Computed properties of Ta4W4TiRu (P-1)

Ta4W4TiRu was modelled from Ta2W2Mo (C2/m; itself made from W by substitution) by replacing Mo by Ru, then replacing 50% of the Ru by Ti in an ordered pattern.

Our DFT code relaxed the cell in PBEsol, with our DFT code's soft PAW datasets, plane waves to 420 eV, Gaussian smearing of 0.1 eV. A copy was also relaxed with the hybrid HSE06 (our DFT code) and the machine-learned potential PET-OMat-S.

Computing times, on virtual CPUs of a shared AMD EPYC server
Method | k-points | One run
PBEsol (our DFT code) | 7×6×5 | 1.9 min on 1 CPU
r2SCAN (our DFT code) | 7×6×5 | 95 s on 1 CPU
MS-PBEl (VASP) | 7×6×5 | not given
HSE06 (our DFT code) | 7×6×5 | 2.2 min on 6 CPUs
PET-OMat-S | n/a | under 1 s on 1 CPU
One run is the wall time to compute the 10-atom cell from scratch, at fixed geometry with those k-points, plus any analysis of its bands, orbitals and charges, which differs between methods.

HSE06 tends to make a metal's bands too wide and its moments too large, so a GGA is often nearer to measurement. The density of states is a broadened average over interpolated bands, and can be 20% or more from the value at the Fermi level itself.

Property | PBEsol | HSE06 | PET-OMat-S
Formation energy (eV/atom) | −0.122 | −0.142 | −0.121
Volume per atom (Å³) | 16.13 | 16.37 | 16.68
Bulk modulus (GPa) | 252 | n/a | 232
Density of states within 0.4 eV of E_F (states/eV per atom) | 0.66 | 0.53 | n/a

It has no band gap in PBEsol, and the states at the Fermi level are mainly Ta d and W d. It has none in HSE06 either.

At 0 K, PBEsol finds no imaginary vibration at the zone centre. Its PBEsol energy of mixing from Ta2W2Ru and Ta2W2Ti in the C2/m structure is −80 meV/atom.

The crystal is triclinic (P-1). Its primitive cell in JSON:
{"lattice_angstrom": [[-0.3823, 4.5027, 2.7167], [-0.3912, -4.5027, 2.7155], [6.5901, -2.2447, 0.0023]], "species": ["Ti", "Ru", "Ta", "Ta", "Ta", "Ta", "W", "W", "W", "W"], "fractional": [[0.25, 0.25, 0.0], [0.75, 0.75, 0.0], [0.7515, 0.1433, 0.1994], [0.2443, 0.6523, 0.202], [0.2557, 0.8477, 0.798], [0.7485, 0.3567, 0.8006], [0.7486, 0.9487, 0.5973], [0.2416, 0.4446, 0.5966], [0.2584, 0.0554, 0.4034], [0.7514, 0.5513, 0.4027]]}